Crystal record: Mg3GeC2N6 (C2/m)

Mg3GeC2N6 was modelled from MgCN2 (R-3m) by replacing 33.3% of the C by Ge in an ordered pattern.

Method
We optimised the atoms and lattice with plane-wave r2SCAN in VASP, keeping the symmetry. For comparison we relaxed it with the hybrid HSE06 (VASP), PBEsol (VASP) and the machine-learned potential PET-OMAD-S.

Computing times, on virtual CPUs of a shared AMD EPYC server
Method | k-points | One run
r2SCAN (VASP) | 5×5×5 | 4.6 min on 1 CPU
PBEsol (VASP) | 5×5×5 | 2 min on 1 CPU
revTPSS (VASP) | 5×5×5 | 7.7 min on 1 CPU
revPBE0 (VASP) | 3×3×3 | 5.3 min on 4 CPUs
HSE06 (VASP) | 3×3×3 | 4.1 min on 16 CPUs
PET-OMAD-S | n/a | under 1 s on 1 CPU
One run is the wall time to compute the 12-atom cell from scratch, at fixed geometry with those k-points, plus any analysis of its bands, orbitals and charges, which differs between methods. Semilocal runs correct the energies, forces and stresses of HSE06 (VASP) for a coarse k-mesh, and a single run's time leaves them out.

The formation energy's elemental references include diamond-cubic C. The HSE06 k-mesh is coarse, which can put its gap about 0.05 eV off.

Properties
Property | r2SCAN | HSE06 | PBEsol | PET-OMAD-S
Band gap (eV) | 2.71 | 3.52 | 2.27 | n/a
Formation energy (eV/atom) | −0.525 | −0.386 | −0.437 | −0.429
Volume per atom (Å³) | 11.74 | 11.78 | 11.64 | 11.73
Mean static permittivity | n/a | n/a | 13.4 | n/a
Bulk modulus (GPa) | n/a | n/a | 83 | n/a
Harmonic-mean electron mass (m_e) | 0.666 | 0.636 | 0.673 | n/a

In r2SCAN the gap is indirect; the valence edge is mainly N p; the conduction edge is mainly N p, Ge d and N s.

Stability
At 0 K, r2SCAN finds no imaginary vibration at the zone centre, though PBEsol finds a vibration that is very soft or unstable.

Structure
The crystal is monoclinic (C2/m). Its primitive cell in POSCAR format:
Mg3GeC2N6
1.0
-1.4304 0.8258 4.9049
4.9541 -2.8603 0.3035
4.9433 2.8414 0.1517
Ge C N Mg
1 2 6 3
Direct
0.5 0.5 0
0.5 0.8277 0.3446
0.5 0.1723 0.6554
0.257 0.0733 0.6558
0.1742 0.3636 0
0.257 0.7291 0.3442
0.8258 0.6364 0
0.743 0.9267 0.3442
0.743 0.2709 0.6558
0 0 0
0 0.3305 0.3391
0 0.6695 0.6609

Mg has 6 N at 2.04 to 2.33 Å.